Relaxed structures: ZrN

In ZrN, a fraction x of the N atoms was replaced by C. Every composition used one cell of 6 atoms with 3 of these sites, and the atoms and the lattice relaxed.

ZrN (Immm), relaxed in PBE (VASP):
{"group": "Immm", "cell": {"a": 3.248, "b": 3.251, "c": 4.598}, "sites": [["N", "2a", 0, 0, 0], ["Zr", "2c", 0, 0, 0.5]]}
